Relaxed structures: LaPt3Al2

In LaPt3Al2, a fraction x of the Pt atoms was replaced by Co. Every composition used one cell of 12 atoms with 6 of these sites, and the atoms and the lattice relaxed.

LaPt3Al2 (P6/mmm), relaxed in OFR2 (VASP):
{"group": "P6/mmm", "cell": {"a": 5.607, "c": 3.944}, "sites": [["Al", "2c", "1/3", "2/3", 0], ["La", "1a", 0, 0, 0], ["Pt", "3g", 0, 0.5, 0.5]]}

LaCoPt2Al2 (Cccm), relaxed in r2SCAN (our DFT code):
{"group": "Cccm", "cell": {"a": 5.511, "b": 9.708, "c": 7.724}, "sites": [["Al", "8h", 0, 0.327, 0.25], ["Co", "4e", 0.25, 0.25, 0], ["La", "4a", 0, 0, 0.25], ["Pt", "4d", 0, 0.5, 0], ["Pt", "4f", 0.25, 0.25, 0.5]]}

LaCo2PtAl2 (Cccm), relaxed in r2SCAN (our DFT code):
{"group": "Cccm", "cell": {"a": 5.507, "b": 9.361, "c": 7.561}, "sites": [["Al", "8h", 0, 0.3415, 0.25], ["Co", "4d", 0, 0.5, 0], ["Co", "4e", 0.25, 0.25, 0], ["La", "4a", 0, 0, 0.25], ["Pt", "4f", 0.25, 0.25, 0.5]]}

LaCo2PtAl2 (Cccm), relaxed in OFR2 (VASP):
{"group": "Cccm", "cell": {"a": 5.458, "b": 9.273, "c": 7.575}, "sites": [["Al", "8h", 0, 0.3415, 0.25], ["Co", "4d", 0, 0.5, 0], ["Co", "4e", 0.25, 0.25, 0], ["La", "4a", 0, 0, 0.25], ["Pt", "4f", 0.25, 0.25, 0.5]]}

LaCo2PtAl2 (Cccm), relaxed in HSE06 (our DFT code):
{"group": "Cccm", "cell": {"a": 5.555, "b": 9.452, "c": 7.38}, "sites": [["Al", "8h", 0, 0.3421, 0.25], ["Co", "4d", 0, 0.5, 0], ["Co", "4e", 0.25, 0.25, 0], ["La", "4a", 0, 0, 0.25], ["Pt", "4f", 0.25, 0.25, 0.5]]}

La2Co5PtAl4 (Cmmm), spin-polarized, relaxed in r2SCAN (our DFT code) (doubtful):
{"group": "Cmmm", "cell": {"a": 5.308, "b": 9.544, "c": 7.624}, "sites": [["Al", "8n", 0, 0.3251, 0.2521], ["Co", "2c", 0, 0.5, 0.5], ["Co", "4e", 0.25, 0.25, 0], ["Co", "4f", 0.25, 0.25, 0.5], ["La", "4k", 0, 0, 0.2469], ["Pt", "2b", 0, 0.5, 0]]}

LaCo3Al2 (P6/mmm), spin-polarized, relaxed in PBEsol (our DFT code):
{"group": "P6/mmm", "cell": {"a": 5.281, "c": 3.723}, "sites": [["Al", "2c", "1/3", "2/3", 0], ["Co", "3g", 0, 0.5, 0.5], ["La", "1a", 0, 0, 0]]}

LaCo3Al2 (P6/mmm), spin-polarized, relaxed in r2SCAN (our DFT code) (doubtful):
{"group": "P6/mmm", "cell": {"a": 5.474, "c": 3.744}, "sites": [["Al", "2c", "1/3", "2/3", 0], ["Co", "3g", 0, 0.5, 0.5], ["La", "1a", 0, 0, 0]]}

LaCo3Al2 (P6/mmm), spin-polarized, relaxed in OFR2 (VASP) (doubtful):
{"group": "P6/mmm", "cell": {"a": 5.296, "c": 3.722}, "sites": [["Al", "2c", "1/3", "2/3", 0], ["Co", "3g", 0, 0.5, 0.5], ["La", "1a", 0, 0, 0]]}

LaCo3Al2 (P6/mmm), spin-polarized, relaxed in HSE06 (our DFT code) (doubtful):
{"group": "P6/mmm", "cell": {"a": 5.507, "c": 3.867}, "sites": [["Al", "2c", "1/3", "2/3", 0], ["Co", "3g", 0, 0.5, 0.5], ["La", "1a", 0, 0, 0]]}
